Relaxed structures: Ti3Pt

In Ti3Pt, every Ti atom was replaced by Mn or Hf. Each began in the structure of Ti3Pt, and the atoms and the lattice relaxed within its symmetry.

Ti3Pt (Pm-3n), relaxed in LAK (VASP):
{"group": "Pm-3n", "cell": {"a": 5.072}, "sites": [["Pt", "2a", 0, 0, 0], ["Ti", "6c", 0, 0.5, 0.25]]}

Ti3Pt (Pm-3n), relaxed in TM (VASP):
{"group": "Pm-3n", "cell": {"a": 5.011}, "sites": [["Pt", "2a", 0, 0, 0], ["Ti", "6c", 0, 0.5, 0.25]]}

Mn3Pt (Pm-3n), spin-polarized, relaxed in r2SCAN (VASP):
{"group": "Pm-3n", "cell": {"a": 4.952}, "sites": [["Mn", "6c", 0, 0.5, 0.25], ["Pt", "2a", 0, 0, 0]]}

Mn3Pt (Pm-3n), spin-polarized, relaxed in LAK (VASP):
{"group": "Pm-3n", "cell": {"a": 5.044}, "sites": [["Mn", "6c", 0, 0.5, 0.25], ["Pt", "2a", 0, 0, 0]]}

Mn3Pt (Pm-3n), spin-polarized, relaxed in TM (VASP) (doubtful):
{"group": "Pm-3n", "cell": {"a": 4.684}, "sites": [["Mn", "6c", 0, 0.5, 0.25], ["Pt", "2a", 0, 0, 0]]}

Hf3Pt (Pm-3n), relaxed in LAK (VASP):
{"group": "Pm-3n", "cell": {"a": 5.437}, "sites": [["Hf", "6c", 0, 0.5, 0.25], ["Pt", "2a", 0, 0, 0]]}

Hf3Pt (Pm-3n), relaxed in TM (VASP):
{"group": "Pm-3n", "cell": {"a": 5.344}, "sites": [["Hf", "6c", 0, 0.5, 0.25], ["Pt", "2a", 0, 0, 0]]}

Hf3Pt (Pm-3n), held on the lattice of Ti3Pt, relaxed in r2SCAN (VASP):
{"group": "Pm-3n", "cell": {"a": 5.027}, "sites": [["Hf", "6c", 0, 0.5, 0.25], ["Pt", "2a", 0, 0, 0]]}

Hf3Pt (Pm-3n), held on the lattice of Ti3Pt, relaxed in PBEsol (VASP):
{"group": "Pm-3n", "cell": {"a": 4.979}, "sites": [["Hf", "6c", 0, 0.5, 0.25], ["Pt", "2a", 0, 0, 0]]}

Hf3Pt (Pm-3n), held on the lattice of Ti3Pt, relaxed in LAK (VASP):
{"group": "Pm-3n", "cell": {"a": 5.072}, "sites": [["Hf", "6c", 0, 0.5, 0.25], ["Pt", "2a", 0, 0, 0]]}

Hf3Pt (Pm-3n), held on the lattice of Ti3Pt, relaxed in TM (VASP):
{"group": "Pm-3n", "cell": {"a": 5.007}, "sites": [["Hf", "6c", 0, 0.5, 0.25], ["Pt", "2a", 0, 0, 0]]}
